Relaxed structures: K2CuNbS4

In K2CuNbS4, one Cu atom in 4 was replaced by Zn or Pb. All runs used one cell of 32 atoms, in which the atoms and the lattice relaxed.

K2CuNbS4 (Fddd), relaxed in r2SCAN:
{"group": "Fddd", "origin": 2, "cell": {"a": 5.544, "b": 13.191, "c": 23.223}, "sites": [["Cu", "8b", 0.125, 0.125, 0.625], ["K", "16g", 0.125, 0.125, 0.3037], ["Nb", "8a", 0.125, 0.125, 0.125], ["S", "32h", 0.1191, 0.2748, 0.4304]]}

K2CuNbS4 (Fddd), relaxed in PBEsol:
{"group": "Fddd", "origin": 2, "cell": {"a": 5.493, "b": 12.986, "c": 22.874}, "sites": [["Cu", "8b", 0.125, 0.125, 0.625], ["K", "16g", 0.125, 0.125, 0.3039], ["Nb", "8a", 0.125, 0.125, 0.125], ["S", "32h", 0.1216, 0.2737, 0.4311]]}

K2CuNbS4 (Fddd), relaxed in r2SCAN+rVV10:
{"group": "Fddd", "origin": 2, "cell": {"a": 5.525, "b": 12.969, "c": 22.867}, "sites": [["Cu", "8b", 0.125, 0.125, 0.625], ["K", "16g", 0.125, 0.125, 0.304], ["Nb", "8a", 0.125, 0.125, 0.125], ["S", "32h", 0.1196, 0.2732, 0.4313]]}

Zn substituting for Cu in K2CuNbS4 (Fddd), 1 in 4, spin-polarized, relaxed in r2SCAN:
32
Lattice="2.7779 -6.6264 -0.0004 8.331 6.6253 0.0008 -2.7768 0.0011 11.6402" pbc="T T T"
Nb 2.778 -6.621 0.003
Cu 2.777 0.002 0.005
S 1.353 -1.316 1.293
S 6.91 -1.33 1.278
S 4.207 1.32 1.286
S 9.748 1.325 1.285
K 4.164 -3.317 1.648
K 6.944 3.314 1.644
K -0.005 0.004 4.139
K 5.56 -0.002 4.127
S 2.816 -1.989 4.529
S 2.74 1.948 4.507
S 8.295 1.99 4.527
S 5.588 4.676 4.504
Cu 1.389 -3.311 5.817
Nb 4.147 -3.318 5.821
Zn 4.167 3.311 5.825
Nb 6.962 3.318 5.819
S 2.808 -4.645 7.11
S -0.033 -1.977 7.107
S 5.514 -1.961 7.142
S 5.598 1.956 7.14
K 2.751 -0.035 7.504
K 8.36 0.035 7.505
K 4.168 -3.319 9.997
K 6.941 3.32 9.996
S 4.129 1.317 10.347
S 1.359 -5.295 10.362
S 1.416 -1.327 10.356
S 4.207 5.308 10.354
Nb 2.778 -0.005 11.636
Cu 5.555 -0.001 11.635

Zn substituting for Cu in K2CuNbS4 (Fddd), 1 in 4, spin-polarized, relaxed in PBEsol:
32
Lattice="2.7534 -6.5241 0.0001 8.2596 6.5239 -0.0008 -2.7539 -0.0004 11.4488" pbc="T T T"
Nb 2.753 -6.518 0.004
Cu 2.754 0.001 0.009
S 1.353 -1.311 1.29
S 6.867 -1.324 1.275
S 4.158 1.314 1.285
S 9.648 1.321 1.278
K 4.124 -3.259 1.608
K 6.888 3.261 1.602
K -0.005 0 4.075
K 5.511 -0.002 4.061
S 2.774 -1.942 4.438
S 2.72 1.9 4.423
S 8.241 1.945 4.434
S 5.537 4.623 4.419
Cu 1.376 -3.26 5.719
Nb 4.107 -3.265 5.725
Zn 4.13 3.26 5.727
Nb 6.905 3.265 5.721
S 2.763 -4.588 7.004
S -0.014 -1.934 7.002
S 5.469 -1.915 7.038
S 5.548 1.909 7.035
K 2.715 -0.036 7.379
K 8.297 0.034 7.381
K 4.127 -3.27 9.845
K 6.884 3.268 9.841
S 1.362 -5.199 10.178
S 1.387 -1.325 10.173
S 4.104 1.308 10.155
S 4.157 5.213 10.161
Nb 2.753 -0.006 11.446
Cu 5.506 -0.002 11.439

Zn substituting for Cu in K2CuNbS4 (Fddd), 1 in 4, spin-polarized, relaxed in r2SCAN+rVV10:
32
Lattice="2.806 -6.4951 0.0005 8.4177 6.495 -0.0007 -2.8061 -0.0009 11.3745" pbc="T T T"
Cu 2.806 -0.001 0.018
Nb 5.613 -0.002 0.008
S 1.354 -1.319 1.277
S 6.991 -1.316 1.277
S 4.25 1.313 1.294
S 9.854 1.321 1.26
K 4.193 -3.241 1.612
K 7.026 3.242 1.613
K -0.018 -0.001 4.065
K 5.631 -0.004 4.067
S 2.803 -1.887 4.407
S 2.749 1.921 4.438
S 8.436 1.892 4.404
S 5.647 4.571 4.446
Cu 1.409 -3.239 5.685
Nb 4.12 -3.24 5.688
Zn 4.211 3.238 5.694
Nb 7.11 3.24 5.686
S 5.565 -1.92 6.939
S 5.652 1.898 6.924
S 2.801 -4.584 6.973
S 0.005 -1.893 6.968
K 2.756 -0.015 7.314
K 8.467 0.016 7.301
K 4.206 -3.25 9.777
K 7.014 3.248 9.754
S 1.378 -5.173 10.106
S 1.436 -1.327 10.118
S 4.16 1.311 10.086
S 4.249 5.185 10.073
Cu 5.612 0 11.355
Nb 8.418 0.001 11.365

Pb substituting for Cu in K2CuNbS4 (Fddd), 1 in 4, spin-polarized, relaxed in r2SCAN:
32
Lattice="2.8699 -6.7326 0.0779 8.5188 6.6936 -0.011 -2.7727 -0.0978 11.5293" pbc="T T T"
Cu 2.869 -0.063 0.061
Nb 5.71 -0.031 0.051
S 1.326 -1.375 1.212
S 7.134 -1.37 1.247
S 10.056 1.277 1.179
S 4.319 1.213 1.386
K 7.023 3.391 1.583
K 4.423 -3.465 1.656
K -0.073 -0.03 4.002
S 2.917 -2.182 4.244
K 5.913 -0.213 4.225
S 8.493 2.071 4.193
S 5.858 4.652 4.467
S 3.022 2.293 4.931
Cu 1.412 -3.417 5.476
Nb 7.198 3.26 5.671
Nb 4.124 -3.266 5.853
S 2.729 -4.735 6.912
S 0.084 -2.12 6.922
S 6.375 1.508 6.983
S 4.877 -1.679 7.291
K 8.952 -0.116 7.396
Pb 4.297 3.248 7.405
K 2.34 0.006 7.481
K 7.456 3.19 9.862
K 4.167 -3.463 9.971
S 7.26 -1.452 10.168
S 1.592 -5.558 10.297
S 1.557 -1.467 10.319
S 4.265 1.23 10.299
Nb 5.777 6.559 11.401
Cu 5.79 -0.125 11.464

Pb substituting for Cu in K2CuNbS4 (Fddd), 1 in 4, spin-polarized, relaxed in PBEsol:
32
Lattice="2.8368 -6.6439 0.0622 8.4233 6.6065 -0.0059 -2.751 -0.0762 11.3316" pbc="T T T"
Nb 5.643 -0.022 0.03
Cu 2.831 -0.055 0.054
S 1.324 -1.366 1.209
S 7.068 -1.354 1.223
S 9.912 1.269 1.167
S 4.258 1.22 1.365
K 4.369 -3.416 1.613
K 6.943 3.344 1.552
K -0.102 -0.032 3.939
S 2.862 -2.137 4.149
K 5.828 -0.182 4.14
S 8.406 2.023 4.118
S 5.744 4.59 4.417
S 3.011 2.267 4.82
Cu 1.399 -3.371 5.392
Nb 7.112 3.211 5.595
Nb 4.091 -3.21 5.741
S 2.704 -4.659 6.825
S 0.092 -2.083 6.827
S 6.294 1.458 6.894
S 4.868 -1.602 7.142
K 8.861 -0.103 7.264
K 2.328 0.016 7.334
Pb 4.252 3.227 7.278
K 7.346 3.158 9.701
K 4.111 -3.386 9.781
S 7.154 -1.424 9.957
S 1.568 -5.443 10.096
S 1.509 -1.435 10.116
S 4.216 1.249 10.069
Cu 5.711 -0.102 11.24
Nb 5.696 6.494 11.21

Pb substituting for Cu in K2CuNbS4 (Fddd), 1 in 4, spin-polarized, relaxed in r2SCAN+rVV10:
32
Lattice="2.8644 -6.6235 0.0748 8.4773 6.5743 -0.0139 -2.7661 -0.0926 11.3246" pbc="T T T"
Nb 5.697 -0.037 0.041
Cu 2.868 -0.078 0.052
S 1.336 -1.397 1.198
S 7.116 -1.372 1.245
S 10.031 1.258 1.183
S 4.306 1.207 1.374
K 6.999 3.33 1.541
K 4.404 -3.415 1.638
K -0.03 -0.032 3.95
K 5.85 -0.206 4.134
S 8.456 1.997 4.112
S 2.872 -2.068 4.177
S 5.809 4.576 4.373
S 2.975 2.261 4.755
Cu 1.397 -3.346 5.395
Nb 7.148 3.187 5.577
Nb 4.105 -3.189 5.739
S 2.723 -4.656 6.812
S 0.064 -2.075 6.843
S 6.324 1.44 6.885
S 4.877 -1.615 7.18
K 8.905 -0.12 7.23
K 2.332 0.01 7.304
Pb 4.259 3.192 7.29
K 7.395 3.119 9.692
K 4.167 -3.435 9.809
S 4.355 5.162 9.889
S 1.597 -5.458 10.087
S 1.559 -1.471 10.107
S 4.263 1.229 10.087
Nb 5.753 6.433 11.193
Cu 5.772 -0.127 11.262
